Cu6TaNbTe8 (P-42m)

The starting structure is that of Cu3TaTe4 (P-43m), with half of the Ta replaced by Nb in one ordered arrangement.

How was it computed?
PBEsol: plane-wave DFT (GPAW), gave the structure
PET-MAD-S 1.6: machine-learned potential, relaxed for itself

Computing times, on virtual CPUs of a shared server
Method | k-points | One run
PBEsol (GPAW) | 5×5×2 | 3.4 min on 4 CPUs
PET-MAD-S 1.6 | n/a | under 1 s on 1 CPU
One run is the wall time to compute the 16-atom cell from scratch, at fixed geometry with those k-points, plus any analysis of its bands, orbitals and charges, which differs between methods.

Spin-orbit coupling is left out of the properties listed below, though the crystal holds Te.

Where are the atoms?
data_Cu6TaNbTe8
_symmetry_space_group_name_H-M 'P-42m'
_symmetry_Int_Tables_number 111
_cell_length_a 5.859
_cell_length_b 5.859
_cell_length_c 11.716
_cell_angle_alpha 90
_cell_angle_beta 90
_cell_angle_gamma 90
loop_
_atom_site_label
_atom_site_fract_x
_atom_site_fract_y
_atom_site_fract_z
Cu1 0 0.5 0
Cu2 0 0 0.2503
Cu3 0 0.5 0.5
Nb1 0 0 0
Te1 0.2605 0.2605 0.1303
Te2 0.2611 0.2611 0.6305
Ta1 0 0 0.5

What is known of its stability?
At 0 K, PBEsol in the program VASP finds no imaginary vibration at the zone centre.

What does the calculation predict?
Property | PBEsol | PET-MAD-S 1.6
Band gap (eV) | 0.94 | n/a
Formation energy (eV/atom) | −0.245 | −0.349
Volume per atom (Å³) | 25.14 | 26.46
Bulk modulus (GPa) | n/a | 34
Harmonic-mean hole mass (m_e) | 0.38 | n/a
Highest TO phonon at Γ (cm⁻¹) | n/a | 260

In PBEsol the gap is indirect; the valence edge is mainly Te p and Cu d; the conduction edge is mainly Nb d and Cu d.